Computed properties of In4AlPAs4 (R3m)

The starting structure is that of InAs (F-43m), with 1/5 of the As replaced by P and 1/5 of the In replaced by Al in one ordered arrangement.

We optimised the atoms and lattice with plane-wave PBE in VASP, keeping the symmetry. We then ran r2SCAN (VASP) on the result. For comparison we relaxed it with the machine-learned potential PET-MAD-S 1.6.

Computing times, on virtual CPUs of a shared server
Method | k-points | One run
PBE (VASP) | 7×7×7 | 9 min on 1 CPU
r2SCAN (VASP) | 7×7×7 | 23 min on 4 CPUs
PET-MAD-S 1.6 | n/a | under 1 s on 1 CPU
One run is the wall time to compute the 10-atom cell from scratch, at fixed geometry with those k-points, plus any analysis of its bands, orbitals and charges, which differs between methods.

The formation energy's elemental references include orthorhombic P.

Method | Band gap (eV) | Formation energy (eV/atom) | Volume per atom (Å³) | Bulk modulus (GPa)
PBE | 0.00 | −0.270 | 27.70 | 53
PET-MAD-S 1.6 | n/a | −0.411 | 26.72 | 60
r2SCAN | 0.39 | n/a | n/a | n/a

It has no band gap in PBE.

At 0 K, PBE finds no imaginary vibration at the zone centre.

The crystal is trigonal (R3m). Its primitive cell in JSON:
{"lattice_angstrom": [[-4.2776, 0.0, 0.0], [2.1388, -3.7045, 0.0], [-2.1388, 1.2348, 17.4784]], "species": ["Al", "P", "As", "As", "As", "As", "In", "In", "In", "In"], "fractional": [[0.35, 0.65, 0.9501], [0.2001, 0.7999, 0.3998], [0.0029, 0.9971, 0.9914], [0.3972, 0.6028, 0.8083], [0.7994, 0.2006, 0.6017], [0.6002, 0.3998, 0.1994], [0.7486, 0.2514, 0.7542], [0.1508, 0.8492, 0.5475], [0.5492, 0.4508, 0.3523], [0.9516, 0.0484, 0.1451]]}